Relaxed structures: Al

In pure Al, a fraction x of the Al atoms was replaced by Ti. Every composition used one cell of 4 atoms, and the atoms and the lattice relaxed.

TiAl3 (Pm-3m), relaxed in PBE (VASP):
{"group": "Pm-3m", "cell": {"a": 3.979}, "sites": [["Al", "3c", 0, 0.5, 0.5], ["Ti", "1a", 0, 0, 0]]}

TiAl (P4/mmm), relaxed in PW91 (SIESTA):
{"group": "P4/mmm", "cell": {"a": 2.824, "c": 4.099}, "sites": [["Al", "1d", 0.5, 0.5, 0.5], ["Ti", "1a", 0, 0, 0]]}

Ti3Al (Pm-3m), relaxed in PBE (VASP):
{"group": "Pm-3m", "cell": {"a": 4.046}, "sites": [["Al", "1b", 0.5, 0.5, 0.5], ["Ti", "3d", 0, 0, 0.5]]}
